Computed properties of Ga4SbSe3 (I4/mmm)

This crystal was built from Sc4SbSe3 (I4/mmm) by replacing Sc by Ga.

How was it computed?
The geometry is from r2SCAN (our DFT code, 500 eV cutoff) under symmetry constraints. Values from PBEsol (our DFT code) and the machine-learned potential MACE-MPA-0 follow a separate relaxation.

Computing times, on virtual CPUs of a shared AMD EPYC server
Method | k-points | One run
r2SCAN (our DFT code) | 9×9×9 | 84 s on 1 CPU
PBEsol (our DFT code) | 9×9×9 | 67 s on 1 CPU
mBEEF (VASP) | 9×9×9 | not given
r2SCAN+SOC (our DFT code) | 9×9×9 | 71 s on 4 CPUs
MACE-MPA-0 | n/a | under 1 s on 1 CPU
One run is the wall time to compute the 8-atom cell from scratch, at fixed geometry with those k-points, plus any analysis of its bands, orbitals and charges, which differs between methods.

A machine-learned potential finds that this structure, once disturbed, distorts and gains at least 16 meV per atom. The density of states is a broadened average over interpolated bands, and can be 20% or more from the value at the Fermi level itself.

Where are the atoms?
{"space_group": "I4/mmm (No. 139)", "abc_angstrom": [5.562, 5.562, 11.007], "angles": [90, 90, 90], "sites": [["Ga", "4c", 0, 0.5, 0], ["Ga", "4e", 0, 0, 0.2553], ["Se", "2b", 0, 0, 0.5], ["Se", "4d", 0, 0.5, 0.25], ["Sb", "2a", 0, 0, 0]]}

What does the calculation predict?
Formation energy (eV/atom): r2SCAN gives −0.307, PBEsol gives −0.307, MACE-MPA-0 gives −0.306
Volume per atom (Å³): r2SCAN gives 21.28, PBEsol gives 20.80, MACE-MPA-0 gives 21.84
Bulk modulus (GPa): r2SCAN gives 67, PBEsol gives 69
Density of states at E_F (states/eV per atom): r2SCAN gives 0.33, PBEsol gives 0.33
Shear modulus (GPa): r2SCAN gives 31, PBEsol gives 32
Debye temperature from elasticity (K): r2SCAN gives 270, PBEsol gives 270
Highest phonon at Γ (cm⁻¹): PBEsol gives 190, MACE-MPA-0 gives 150

It has no band gap in r2SCAN, and the states at the Fermi level are mainly Ga s and Se p.

What is known of its stability?
At 0 K, PBEsol finds no imaginary vibration at the zone centre, though MACE-MPA-0 finds it unstable, with imaginary vibration at the zone centre (down to 50i cm⁻¹).